Relaxed structures: Hf4PtPd

Biaxial strain was applied to Hf4PtPd in the (001) plane. Positive strain is tensile. The atoms and the rest of the lattice relaxed, so that the only stress is the imposed one.

Hf4PtPd (P4/mmm), relaxed in r2SCAN (VASP):
{"group": "P4/mmm", "cell": {"a": 3.283, "c": 10.662}, "sites": [["Hf", "2g", 0, 0, 0.3438], ["Hf", "2h", 0.5, 0.5, 0.159], ["Pd", "1a", 0, 0, 0], ["Pt", "1d", 0.5, 0.5, 0.5]]}

Hf4PtPd (P4/mmm), relaxed in PBEsol (VASP):
{"group": "P4/mmm", "cell": {"a": 3.272, "c": 10.499}, "sites": [["Hf", "2g", 0, 0, 0.3437], ["Hf", "2h", 0.5, 0.5, 0.1586], ["Pd", "1a", 0, 0, 0], ["Pt", "1d", 0.5, 0.5, 0.5]]}

Hf4PtPd (P4/mmm), -1.5% biaxial strain in the (001) plane, relaxed in r2SCAN (VASP):
{"group": "P4/mmm", "cell": {"a": 3.234, "c": 10.915}, "sites": [["Hf", "2g", 0, 0, 0.344], ["Hf", "2h", 0.5, 0.5, 0.1591], ["Pd", "1a", 0, 0, 0], ["Pt", "1d", 0.5, 0.5, 0.5]]}

Hf4PtPd (P4/mmm), -1.5% biaxial strain in the (001) plane, relaxed in PBEsol (VASP):
{"group": "P4/mmm", "cell": {"a": 3.223, "c": 10.736}, "sites": [["Hf", "2g", 0, 0, 0.3438], ["Hf", "2h", 0.5, 0.5, 0.1586], ["Pd", "1a", 0, 0, 0], ["Pt", "1d", 0.5, 0.5, 0.5]]}

Hf4PtPd (P4/mmm), -0.75% biaxial strain in the (001) plane, relaxed in r2SCAN (VASP):
{"group": "P4/mmm", "cell": {"a": 3.258, "c": 10.778}, "sites": [["Hf", "2g", 0, 0, 0.3439], ["Hf", "2h", 0.5, 0.5, 0.159], ["Pd", "1a", 0, 0, 0], ["Pt", "1d", 0.5, 0.5, 0.5]]}

Hf4PtPd (P4/mmm), -0.75% biaxial strain in the (001) plane, relaxed in PBEsol (VASP):
{"group": "P4/mmm", "cell": {"a": 3.248, "c": 10.613}, "sites": [["Hf", "2g", 0, 0, 0.3438], ["Hf", "2h", 0.5, 0.5, 0.1585], ["Pd", "1a", 0, 0, 0], ["Pt", "1d", 0.5, 0.5, 0.5]]}

Hf4PtPd (P4/mmm), +0.75% biaxial strain in the (001) plane, relaxed in r2SCAN (VASP):
{"group": "P4/mmm", "cell": {"a": 3.308, "c": 10.554}, "sites": [["Hf", "2g", 0, 0, 0.3437], ["Hf", "2h", 0.5, 0.5, 0.159], ["Pd", "1a", 0, 0, 0], ["Pt", "1d", 0.5, 0.5, 0.5]]}

Hf4PtPd (P4/mmm), +0.75% biaxial strain in the (001) plane, relaxed in PBEsol (VASP):
{"group": "P4/mmm", "cell": {"a": 3.297, "c": 10.396}, "sites": [["Hf", "2g", 0, 0, 0.3437], ["Hf", "2h", 0.5, 0.5, 0.1586], ["Pd", "1a", 0, 0, 0], ["Pt", "1d", 0.5, 0.5, 0.5]]}

Hf4PtPd (P4/mmm), +1.5% biaxial strain in the (001) plane, relaxed in r2SCAN (VASP):
{"group": "P4/mmm", "cell": {"a": 3.332, "c": 10.453}, "sites": [["Hf", "2g", 0, 0, 0.3437], ["Hf", "2h", 0.5, 0.5, 0.1591], ["Pd", "1a", 0, 0, 0], ["Pt", "1d", 0.5, 0.5, 0.5]]}

Hf4PtPd (P4/mmm), +1.5% biaxial strain in the (001) plane, relaxed in PBEsol (VASP):
{"group": "P4/mmm", "cell": {"a": 3.321, "c": 10.3}, "sites": [["Hf", "2g", 0, 0, 0.3436], ["Hf", "2h", 0.5, 0.5, 0.1588], ["Pd", "1a", 0, 0, 0], ["Pt", "1d", 0.5, 0.5, 0.5]]}

Hf4PtPd (P4/mmm), +1.5% biaxial strain in the (001) plane, other dimensions held, relaxed in r2SCAN (VASP):
{"group": "P4/mmm", "cell": {"a": 3.332, "c": 10.662}, "sites": [["Hf", "2g", 0, 0, 0.3442], ["Hf", "2h", 0.5, 0.5, 0.1591], ["Pd", "1a", 0, 0, 0], ["Pt", "1d", 0.5, 0.5, 0.5]]}

Hf4PtPd (P4/mmm), +1.5% biaxial strain in the (001) plane, other dimensions held, relaxed in PBEsol (VASP):
{"group": "P4/mmm", "cell": {"a": 3.321, "c": 10.499}, "sites": [["Hf", "2g", 0, 0, 0.3442], ["Hf", "2h", 0.5, 0.5, 0.1587], ["Pd", "1a", 0, 0, 0], ["Pt", "1d", 0.5, 0.5, 0.5]]}
